Relaxed structures: ZrO2

In ZrO2, one Zr atom in 8 was replaced by Ca, Mo or Cd. All runs used one cell of 24 atoms, in which the atoms and the lattice relaxed.

Ca substituting for Zr in ZrO2 (P21/c), 1 in 8, spin-polarized, relaxed in r2SCAN:
24
Lattice="4.4203 0.0095 5.2342 -5.2778 5.226 -0.0061 -5.2976 -5.2452 -0.0093" pbc="T T T"
O -5.093 -1.311 0.125
O -2.98 1.531 0.547
O -3.02 -3.508 0.704
Zr -6.585 -2.496 1.078
Zr -6.665 2.782 1.117
Ca 0.942 0.087 1.522
Zr -4.318 0.184 1.462
O -2.637 -0.954 1.846
O -2.656 3.924 2.192
O -5.922 1.262 2.445
O -0.691 1.405 2.591
O -5.409 -1.287 2.693
O -0.376 -1.441 2.788
O -3.314 -4.034 3.332
O -3.506 1.024 3.275
Zr -6.968 -0.201 3.698
Zr -1.838 -0.202 3.717
Zr 0.473 -2.842 4.12
Zr 0.454 2.46 4.125
O 2.055 -1.445 4.426
O -3.181 -1.471 4.663
O -1.099 -3.901 5.047
O -1.05 1.256 5.128
O -0.78 3.845 5.226

Ca substituting for Zr in ZrO2 (P21/c), 1 in 8, spin-polarized, relaxed in PBEsol:
24
Lattice="4.3818 0.02 5.2007 -5.2393 5.189 0.0108 -5.2821 -5.2313 0.0061" pbc="T T T"
O -5.058 -1.305 0.124
O -2.993 1.564 0.644
O -2.995 -3.519 0.689
Zr -6.554 -2.477 1.109
Zr -6.605 2.775 1.109
Ca 0.928 0.105 1.515
Zr -4.318 0.181 1.482
O -2.636 -0.959 1.837
O -2.629 3.933 2.146
O -5.899 1.254 2.462
O -0.713 1.386 2.589
O -5.391 -1.306 2.688
O -0.371 -1.425 2.758
O -3.347 -4.06 3.343
O -3.497 0.993 3.305
Zr -6.975 -0.211 3.699
Zr -1.815 -0.203 3.705
Zr 0.433 -2.827 4.102
Zr 0.475 2.419 4.102
O 2.033 -1.466 4.424
O -3.163 -1.499 4.621
O -1.13 -3.873 5.034
O -1.057 1.247 5.115
O -0.775 3.835 5.201

Mo substituting for Zr in ZrO2 (P21/c), 1 in 8, spin-polarized, relaxed in r2SCAN:
24
Lattice="4.263 0.0099 5.2055 -5.1439 5.2054 0.0399 -5.1408 -5.2021 0.0177" pbc="T T T"
O -4.899 -1.265 0.138
O -4.871 3.957 0.148
O -3.055 -3.49 0.83
O -3.046 1.707 0.801
Zr -6.49 -2.37 1.122
Zr -6.473 2.837 1.148
Zr -4.249 0.229 1.546
Mo 0.876 0.225 1.555
O -7.724 -0.856 1.817
O -2.534 -0.873 1.82
O -0.681 1.338 2.508
O -5.827 1.354 2.569
O -5.38 -1.319 2.746
O -0.168 -1.315 2.711
O -3.481 0.888 3.436
O 1.626 0.88 3.355
Zr -1.754 -0.21 3.711
Zr -6.918 -0.2 3.75
Zr 0.446 2.407 4.13
Zr 0.472 -2.833 4.156
O -2.941 -1.746 4.406
O -2.958 3.491 4.448
O -1.122 1.285 5.13
O -1.111 -3.962 5.176

Mo substituting for Zr in ZrO2 (P21/c), 1 in 8, spin-polarized, relaxed in PBEsol:
24
Lattice="4.2299 0.0093 5.1616 -5.1174 5.1886 0.05 -5.113 -5.1841 0.028" pbc="T T T"
O -4.864 -1.259 0.14
O -4.834 3.951 0.151
O -3.039 1.716 0.815
O -3.049 -3.465 0.852
Zr -6.453 -2.354 1.125
Zr -6.435 2.836 1.152
Zr -4.236 0.235 1.546
Mo 0.866 0.232 1.544
O -2.517 -0.854 1.798
O -7.688 -0.837 1.802
O -0.69 1.333 2.497
O -5.811 1.353 2.571
O -5.353 -1.313 2.731
O -0.156 -1.311 2.684
O 1.597 0.854 3.34
O -3.476 0.869 3.436
Zr -6.882 -0.204 3.738
Zr -1.743 -0.214 3.686
Zr 0.456 -2.83 4.13
Zr 0.429 2.394 4.101
O -2.925 -1.758 4.365
O -2.945 3.464 4.411
O -1.135 1.28 5.105
O -1.122 -3.952 5.154

Cd substituting for Zr in ZrO2 (P21/c), 1 in 8, spin-polarized, relaxed in r2SCAN:
24
Lattice="4.3402 -0.0141 5.2698 -5.2114 5.2719 -0.0047 -5.1764 -5.2371 -0.0053" pbc="T T T"
O -5.004 3.944 0.041
O -4.952 -1.251 0.091
O -3.119 -3.387 0.846
O -3.08 1.756 0.767
Zr -6.465 -2.442 1.043
Zr -6.534 2.864 1.104
Zr -4.283 0.222 1.496
Cd 0.96 0.13 1.597
O -7.563 -0.859 1.847
O -2.522 -0.84 1.788
O -5.858 1.342 2.487
O -0.705 1.404 2.57
O -5.344 -1.31 2.715
O -0.247 -1.423 2.764
O -3.522 0.9 3.423
O 1.677 0.856 3.646
Zr -1.774 -0.203 3.717
Zr -6.907 -0.212 3.769
Zr 0.485 -2.865 4.147
Zr 0.421 2.458 4.157
O -2.985 -1.705 4.436
O -2.997 3.508 4.45
O -1.143 -3.913 5.056
O -1.111 1.275 5.161

Cd substituting for Zr in ZrO2 (P21/c), 1 in 8, spin-polarized, relaxed in PBEsol:
24
Lattice="4.3038 -0.0115 5.2261 -5.1998 5.2349 0.0243 -5.1779 -5.2131 0.0292" pbc="T T T"
O -4.953 -1.249 0.127
O -5.009 3.915 0.072
O -3.083 -3.405 0.8
O -3.075 1.737 0.81
Zr -6.458 -2.435 1.107
Zr -6.551 2.843 1.131
Zr -4.3 0.227 1.528
Cd 0.95 0.122 1.58
O -2.559 -0.857 1.816
O -7.583 -0.911 1.891
O -5.866 1.319 2.514
O -0.734 1.379 2.584
O -5.331 -1.321 2.748
O -0.29 -1.419 2.768
O -3.522 0.902 3.431
O 1.718 0.926 3.547
Zr -1.784 -0.214 3.726
Zr -6.926 -0.217 3.776
Zr 0.446 -2.855 4.142
Zr 0.409 2.415 4.151
O -3.04 3.528 4.443
O -3.026 -1.687 4.462
O -1.184 -3.887 5.046
O -1.135 1.266 5.155
